Computed properties of V4Pt (C2/m)

This crystal was built from V4Rh (C2/m) by replacing Rh by Pt.

Method
The DFT code relaxed the cell in r2SCAN, with the DFT code's soft PAW datasets, plane waves to 500 eV, Gaussian smearing of 0.1 eV. A copy was also relaxed with the hybrid HSE06, PBEsol and the machine-learned potential MACE-MPA-0.

Computing times, on virtual CPUs of a shared AMD EPYC server
Method | k-points | One run
r2SCAN | 10×10×14 | 87 s on 1 CPU
PBEsol | 10×10×14 | 62 s on 1 CPU
r2SCAN+rVV10 | 10×10×14 | 56 s on 1 CPU
HSE06 | 8×8×11 | 46 s on 6 CPUs
MACE-MPA-0 | n/a | under 1 s on 1 CPU
One run is the wall time to compute the 5-atom cell from scratch, at fixed geometry with those k-points, plus any analysis of its bands, orbitals and charges, which differs between methods.

HSE06 tends to make a metal's bands too wide and its moments too large, so a GGA is often nearer to measurement. The density of states is a broadened average over interpolated bands, and can be 20% or more from the value at the Fermi level itself.

Structure
The crystal is monoclinic (C2/m). Its primitive cell in extended XYZ format, in Å:
5
Lattice="6.0667 -2.1256 0.0566 6.0667 2.1256 0.0566 -0.324 0 2.617" pbc="T T T"
V 2.262 0 2.122
V 9.548 0 0.608
V 4.646 0 1.523
V 7.163 0 1.207
Pt 0 0 0

Stability
At 0 K, r2SCAN finds no imaginary vibration at the zone centre.

Properties
Formation energy (eV/atom): r2SCAN gives −0.303, HSE06 gives −0.350, PBEsol gives −0.275, MACE-MPA-0 gives −0.266
Volume per atom (Å³): r2SCAN gives 13.51, HSE06 gives 13.34, PBEsol gives 13.26, MACE-MPA-0 gives 13.79
Bulk modulus (GPa): PBEsol gives 228, MACE-MPA-0 gives 211
Density of states at E_F (states/eV per atom): r2SCAN gives 1.03, HSE06 gives 0.66, PBEsol gives 1.07
Shear modulus (GPa): PBEsol gives 78, MACE-MPA-0 gives 75
Debye temperature from elasticity (K): PBEsol gives 396, MACE-MPA-0 gives 388
Highest phonon at Γ (cm⁻¹): r2SCAN gives 287, HSE06 gives 309, PBEsol gives 288, MACE-MPA-0 gives 262

It has no band gap in r2SCAN, and the states at the Fermi level are mainly V d. It has none in HSE06 either.